Relaxed structures: MoCoNiSi3

The amount of Fe in MoCoNiSi3 was varied, by putting it in place of one Co atom in cells of 42 and 24 atoms. In each cell the atoms and the lattice relaxed.

Fe substituting for Co in MoCoNiSi3 (R3m), 14.3% Fe, relaxed in PBEsol (VASP):
{"group": "R3", "cell": {"a": 10.004, "c": 19.425}, "sites": [["Co", "9b", 0.0473, 0.8094, 0.5919], ["Co", "9b", 0.1425, 0.4296, 0.9252], ["Fe", "3a", 0, 0, 0.93], ["Mo", "3a", 0, 0, 0.0492], ["Mo", "9b", 0.0453, 0.8103, 0.7173], ["Mo", "9b", 0.144, 0.4307, 0.0507], ["Ni", "3a", 0, 0, 0.4336], ["Ni", "9b", 0.0474, 0.8088, 0.0974], ["Ni", "9b", 0.1417, 0.4287, 0.4332], ["Si", "3a", 0, 0, 0.3032], ["Si", "3a", 0, 0, 0.5538], ["Si", "3a", 0, 0, 0.8081], ["Si", "9b", 0.047, 0.8094, 0.2193], ["Si", "9b", 0.0484, 0.8095, 0.4731], ["Si", "9b", 0.0487, 0.8067, 0.969], ["Si", "9b", 0.1429, 0.4289, 0.3029], ["Si", "9b", 0.143, 0.4291, 0.8061], ["Si", "9b", 0.1437, 0.43, 0.5546]]}

Fe substituting for Co in MoCoNiSi3 (R3m), 25% Fe, relaxed in PBEsol (VASP):
{"group": "R3m", "cell": {"a": 7.579, "c": 19.349}, "sites": [["Co", "9b", 0.1671, 0.3342, 0.3361], ["Fe", "3a", 0, 0, 0.9995], ["Mo", "3a", 0, 0, 0.8794], ["Mo", "9b", 0.0006, 0.5003, 0.8776], ["Ni", "3a", 0, 0, 0.4961], ["Ni", "9b", 0.1669, 0.3338, 0.8307], ["Si", "3a", 0, 0, 0.1212], ["Si", "3a", 0, 0, 0.3749], ["Si", "3a", 0, 0, 0.6259], ["Si", "9b", 0.1671, 0.3343, 0.4555], ["Si", "9b", 0.1674, 0.3349, 0.7079], ["Si", "9b", 0.1683, 0.3365, 0.9598]]}
